Hf2TaNbS8 (P3m1)

Hf2TaNbS8 was modelled from Hf2TaSnS8 (P3m1; itself made from HfS2 by substitution) by replacing Sn by Zr, then replacing Zr by Nb.

The geometry is from r2SCAN+rVV10 (our DFT code, 500 eV cutoff) under symmetry constraints. Single-point runs followed with the hybrid HSE06 (our DFT code). Values from rVV10 (our DFT code) follow a separate relaxation.

Computing times, on virtual CPUs of a shared AMD EPYC server
Method | k-points | One run
r2SCAN+rVV10 (our DFT code) | 10×10×2 | 1.7 min on 1 CPU
rVV10 (our DFT code) | 10×10×2 | 64 s on 1 CPU
r2SCAN (our DFT code) | 10×10×2 | 88 s on 1 CPU
HSE06 (our DFT code) | 10×10×2 | 1.8 min on 8 CPUs
PBEsol+DMFT (w2dynamics) | 12×12×2 | not given
One run is the wall time to compute the 12-atom cell from scratch, at fixed geometry with those k-points, plus any analysis of its bands, orbitals and charges, which differs between methods. DMFT's k-points and times are for primitive cells, which can have fewer atoms, and one run covers its bands and all the iterations of its loop.

The formation energy's elemental references include the S8 molecule. HSE06 tends to make a metal's bands too wide and its moments too large, so a GGA is often nearer to measurement. The density of states is a broadened average over interpolated bands, and can be 20% or more from the value at the Fermi level itself.

The crystal is trigonal, P3m1 (No. 156), with a = 3.505 Å, c = 23.565 Å. Its sites are S 1c (2/3, 1/3, 0.1882), 1b (1/3, 2/3, 0.0619), 1c (2/3, 1/3, 0.4390), 1b (1/3, 2/3, 0.3149), 1c (2/3, 1/3, 0.6866), 1b (1/3, 2/3, 0.5639), 1c (2/3, 1/3, 0.9352), 1b (1/3, 2/3, 0.8103); Nb 1a (0, 0, 0.5014); Hf 1a (0, 0, 0.9986), 1a (0, 0, 0.2516); Ta 1a (0, 0, 0.7485).

Property | Method and value
Formation energy (eV/atom) | r2SCAN+rVV10 gives −1.538, rVV10 gives −1.390
Volume per atom (Å³) | r2SCAN+rVV10 gives 20.89, rVV10 gives 21.30
Bulk modulus (GPa) | r2SCAN+rVV10 gives 42, rVV10 gives 43
Density of states within 0.4 eV of E_F (states/eV per atom) | r2SCAN+rVV10 gives 0.34, HSE06 gives 0.28, rVV10 gives 0.37
Shear modulus (GPa) | r2SCAN+rVV10 gives 30, rVV10 gives 28

It has no band gap in r2SCAN+rVV10, and the states at the Fermi level are mainly Nb d, Ta d and S p. It has none in HSE06 either. VdW-DF2 in the program VASP disagrees on the volume per atom, giving 23.08 Å³. Dynamical mean-field theory (PBEsol+DMFT in w2dynamics; U = 3 eV and J = 0.48 eV on Nb d; a static U of 3 eV on S p) describes the paramagnet at 600 K. Such results depend on U and J, and some true Mott insulators stay metals. The paramagnet is a Fermi liquid. It has a mass enhancement of 1.1 and no large unscreened d moment.

At 0 K, rVV10 finds no imaginary vibration at the zone centre.